Relaxed structures: In6NP4As

One point defect at a time was put into In6NP4As: P vacancy (site 1 of 4); In-on-P antisite (site 4 of 4). The perfect cell has 36 atoms. Its lattice was held, and the atoms relaxed.

In6NP4As (P3m1), relaxed in vdW-DF3-opt1 (Quantum ESPRESSO):
{"group": "P3m1", "cell": {"a": 4.092, "c": 20.139}, "sites": [["As", "1b", "1/3", "2/3", 0.2222], ["In", "1a", 0, 0, 0.4865], ["In", "1a", 0, 0, 0.9998], ["In", "1b", "1/3", "2/3", 0.3535], ["In", "1b", "1/3", "2/3", 0.8287], ["In", "1c", "2/3", "1/3", 0.1708], ["In", "1c", "2/3", "1/3", 0.6576], ["N", "1a", 0, 0, 0.3785], ["P", "1a", 0, 0, 0.8736], ["P", "1b", "1/3", "2/3", 0.7025], ["P", "1c", "2/3", "1/3", 0.0448], ["P", "1c", "2/3", "1/3", 0.5316]]}

In6NP4As (P3m1), relaxed in r2SCAN+D3(BJ)-ATM (our DFT code):
{"group": "P3m1", "cell": {"a": 4.084, "c": 20.071}, "sites": [["As", "1c", "2/3", "1/3", 0.7779], ["In", "1a", 0, 0, 0.5137], ["In", "1a", 0, 0, 0.9999], ["In", "1b", "1/3", "2/3", 0.3424], ["In", "1b", "1/3", "2/3", 0.8288], ["In", "1c", "2/3", "1/3", 0.1712], ["In", "1c", "2/3", "1/3", 0.6469], ["N", "1a", 0, 0, 0.6218], ["P", "1a", 0, 0, 0.1263], ["P", "1b", "1/3", "2/3", 0.4686], ["P", "1b", "1/3", "2/3", 0.955], ["P", "1c", "2/3", "1/3", 0.2975]]}

In6NP4As (P3m1), relaxed in r2SCAN0 (our DFT code):
{"group": "P3m1", "cell": {"a": 4.083, "c": 19.862}, "sites": [["As", "1c", "2/3", "1/3", 0.2209], ["In", "1a", 0, 0, 0.0013], ["In", "1a", 0, 0, 0.4866], ["In", "1b", "1/3", "2/3", 0.1725], ["In", "1b", "1/3", "2/3", 0.6581], ["In", "1c", "2/3", "1/3", 0.3511], ["In", "1c", "2/3", "1/3", 0.8296], ["N", "1a", 0, 0, 0.3778], ["P", "1a", 0, 0, 0.874], ["P", "1b", "1/3", "2/3", 0.0454], ["P", "1b", "1/3", "2/3", 0.5305], ["P", "1c", "2/3", "1/3", 0.7022]]}

A neutral P vacancy (site 1 of 4) in In6NP4As (P3m1), 36-atom cell, spin-polarized, relaxed in r2SCAN (our DFT code):
{"group": "P31m", "cell": {"a": 7.101, "c": 20.134}, "sites": [["As", "3c", 0, 0.3332, 0.7794], ["In", "1a", 0, 0, 0.5132], ["In", "1a", 0, 0, 0.9929], ["In", "2b", "1/3", "2/3", 0.0045], ["In", "2b", "1/3", "2/3", 0.5139], ["In", "3c", 0, 0.2951, 0.1687], ["In", "3c", 0, 0.3336, 0.6462], ["In", "3c", 0, 0.6667, 0.8289], ["In", "3c", 0, 0.6673, 0.3413], ["N", "1a", 0, 0, 0.6211], ["N", "2b", "1/3", "2/3", 0.6218], ["P", "2b", "1/3", "2/3", 0.1299], ["P", "3c", 0, 0.3314, 0.2954], ["P", "3c", 0, 0.6626, 0.9577], ["P", "3c", 0, 0.6656, 0.4677]]}

A neutral P vacancy (site 1 of 4) in In6NP4As (P3m1), 36-atom cell, spin-polarized, relaxed in PBEsol (our DFT code):
{"group": "P31m", "cell": {"a": 7.065, "c": 20.066}, "sites": [["As", "3c", 0, 0.3353, 0.7799], ["In", "1a", 0, 0, 0.0037], ["In", "1a", 0, 0, 0.5128], ["In", "2b", "1/3", "2/3", 0.0033], ["In", "2b", "1/3", "2/3", 0.5135], ["In", "3c", 0, 0.2957, 0.1669], ["In", "3c", 0, 0.3338, 0.6465], ["In", "3c", 0, 0.6674, 0.3403], ["In", "3c", 0, 0.6697, 0.8306], ["N", "1a", 0, 0, 0.621], ["N", "2b", "1/3", "2/3", 0.6216], ["P", "2b", "1/3", "2/3", 0.1289], ["P", "3c", 0, 0.3311, 0.2939], ["P", "3c", 0, 0.6655, 0.4668], ["P", "3c", 0, 0.6672, 0.9589]]}

A neutral P vacancy (site 1 of 4) in In6NP4As (P3m1), 36-atom cell, spin-polarized, relaxed in r2SCAN+D3(BJ)-ATM (our DFT code):
{"group": "P31m", "cell": {"a": 7.073, "c": 20.071}, "sites": [["As", "3c", 0, 0.3347, 0.7798], ["In", "1a", 0, 0, 0.0014], ["In", "1a", 0, 0, 0.5129], ["In", "2b", "1/3", "2/3", 0.0037], ["In", "2b", "1/3", "2/3", 0.5137], ["In", "3c", 0, 0.295, 0.167], ["In", "3c", 0, 0.3337, 0.6468], ["In", "3c", 0, 0.6669, 0.3404], ["In", "3c", 0, 0.6689, 0.8301], ["N", "1a", 0, 0, 0.6212], ["N", "2b", "1/3", "2/3", 0.6218], ["P", "2b", "1/3", "2/3", 0.1292], ["P", "3c", 0, 0.3308, 0.2941], ["P", "3c", 0, 0.6655, 0.467], ["P", "3c", 0, 0.6663, 0.9586]]}

A neutral In-on-P antisite (site 4 of 4) in In6NP4As (P3m1), 36-atom cell, relaxed in r2SCAN (our DFT code):
{"group": "P31m", "cell": {"a": 7.101, "c": 20.134}, "sites": [["As", "3c", 0, 0.6571, 0.7737], ["In", "1a", 0, 0, 0.3438], ["In", "1a", 0, 0, 0.8112], ["In", "1a", 0, 0, 0.9435], ["In", "2b", "1/3", "2/3", 0.3439], ["In", "2b", "1/3", "2/3", 0.828], ["In", "3c", 0, 0.3321, 0.5128], ["In", "3c", 0, 0.3434, 0.0064], ["In", "3c", 0, 0.6651, 0.6436], ["In", "3c", 0, 0.669, 0.1751], ["N", "3c", 0, 0.3296, 0.62], ["P", "1a", 0, 0, 0.4683], ["P", "2b", "1/3", "2/3", 0.4691], ["P", "2b", "1/3", "2/3", 0.9558], ["P", "3c", 0, 0.3364, 0.1313], ["P", "3c", 0, 0.6671, 0.3002]]}

A neutral In-on-P antisite (site 4 of 4) in In6NP4As (P3m1), 36-atom cell, relaxed in PBEsol (our DFT code):
{"group": "P31m", "cell": {"a": 7.065, "c": 20.066}, "sites": [["As", "3c", 0, 0.6552, 0.7736], ["In", "1a", 0, 0, 0.3437], ["In", "1a", 0, 0, 0.8093], ["In", "1a", 0, 0, 0.9418], ["In", "2b", "1/3", "2/3", 0.344], ["In", "2b", "1/3", "2/3", 0.8292], ["In", "3c", 0, 0.332, 0.5129], ["In", "3c", 0, 0.3416, 0.0065], ["In", "3c", 0, 0.6651, 0.6431], ["In", "3c", 0, 0.6689, 0.1752], ["N", "3c", 0, 0.3294, 0.6204], ["P", "1a", 0, 0, 0.4682], ["P", "2b", "1/3", "2/3", 0.4691], ["P", "2b", "1/3", "2/3", 0.9563], ["P", "3c", 0, 0.3361, 0.1312], ["P", "3c", 0, 0.6669, 0.3002]]}

A neutral In-on-P antisite (site 4 of 4) in In6NP4As (P3m1), 36-atom cell, relaxed in vdW-DF3-opt1 (Quantum ESPRESSO):
{"group": "P31m", "cell": {"a": 7.088, "c": 20.139}, "sites": [["As", "3c", 0, 0.655, 0.7736], ["In", "1a", 0, 0, 0.3437], ["In", "1a", 0, 0, 0.8093], ["In", "1a", 0, 0, 0.9415], ["In", "2b", "1/3", "2/3", 0.3441], ["In", "2b", "1/3", "2/3", 0.8294], ["In", "3c", 0, 0.332, 0.5128], ["In", "3c", 0, 0.3402, 0.0065], ["In", "3c", 0, 0.6652, 0.643], ["In", "3c", 0, 0.6691, 0.1754], ["N", "3c", 0, 0.3292, 0.6201], ["P", "1a", 0, 0, 0.4681], ["P", "2b", "1/3", "2/3", 0.4691], ["P", "2b", "1/3", "2/3", 0.9565], ["P", "3c", 0, 0.3362, 0.1313], ["P", "3c", 0, 0.6669, 0.3003]]}

A neutral In-on-P antisite (site 4 of 4) in In6NP4As (P3m1), 36-atom cell, relaxed in r2SCAN+D3(BJ)-ATM (our DFT code):
{"group": "P31m", "cell": {"a": 7.073, "c": 20.071}, "sites": [["As", "3c", 0, 0.6564, 0.7736], ["In", "1a", 0, 0, 0.3437], ["In", "1a", 0, 0, 0.8106], ["In", "1a", 0, 0, 0.9429], ["In", "2b", "1/3", "2/3", 0.3439], ["In", "2b", "1/3", "2/3", 0.8283], ["In", "3c", 0, 0.3321, 0.5129], ["In", "3c", 0, 0.3425, 0.0065], ["In", "3c", 0, 0.665, 0.6436], ["In", "3c", 0, 0.669, 0.1752], ["N", "3c", 0, 0.3295, 0.6202], ["P", "1a", 0, 0, 0.4683], ["P", "2b", "1/3", "2/3", 0.4691], ["P", "2b", "1/3", "2/3", 0.9559], ["P", "3c", 0, 0.3363, 0.1313], ["P", "3c", 0, 0.667, 0.3002]]}
